Crystal record: Zn4InAlO7 (P63/mmc)

This crystal was built from Zn4InGaO7 (P63/mmc) by replacing Ga by Al.

The DFT code relaxed the cell in PBE, with the DFT code's soft PAW datasets, plane waves to 420 eV, Gaussian smearing of 0.02 eV. That geometry also served for the hybrid HSE06. A copy was also relaxed with the machine-learned potential SevenNet-0.

Computing times, on virtual CPUs of a shared Intel Xeon (Granite Rapids) server
Method | k-points | One run
PBE | 7×7×1 | 60 s on 1 CPU
r2SCAN | 7×7×1 | 36 s on 1 CPU
HSE06 | 4×4×1 | 2.3 min on 4 CPUs
SevenNet-0 | n/a | under 1 s on 1 CPU
One run is the wall time to compute the 26-atom cell from scratch, at fixed geometry with those k-points, plus any analysis of its bands, orbitals and charges, which differs between methods.

The crystal is hexagonal (P63/mmc). Its primitive cell in POSCAR format:
Zn4InAlO7
1.0
1.644 -2.8474 0
1.644 2.8474 0
0 0 33.1962
O Zn Al In
14 8 2 2
Direct
0.3333 0.6667 0.9664
0.6667 0.3333 0.0336
0.6667 0.3333 0.4664
0.3333 0.6667 0.5336
0 0 0.887
0 0 0.113
0 0 0.387
0 0 0.613
0.3333 0.6667 0.8072
0.6667 0.3333 0.1928
0.6667 0.3333 0.3072
0.3333 0.6667 0.6928
0 0 0.75
0 0 0.25
0.3333 0.6667 0.9066
0.6667 0.3333 0.0934
0.6667 0.3333 0.4066
0.3333 0.6667 0.5934
0 0 0.827
0 0 0.173
0 0 0.327
0 0 0.673
0.3333 0.6667 0.75
0.6667 0.3333 0.25
0 0 0
0 0 0.5

At 0 K, PBE finds no imaginary vibration at the zone centre, though r2SCAN in a DFT program finds a vibration that is very soft or unstable.

Property | PBE | HSE06 | SevenNet-0
Band gap (eV) | 1.23 | 2.88 | n/a
Formation energy (eV/atom) | −1.736 | n/a | −1.796
Volume per atom (Å³) | 11.95 | n/a | 12.03
Bulk modulus (GPa) | 145 | n/a | 148
Harmonic-mean electron mass (m_e) | 0.218 | n/a | n/a
Shear modulus (GPa) | 51 | n/a | 47

In PBE the gap is direct; the valence edge is mainly O p and Zn d; the conduction edge is mainly Zn s and O s.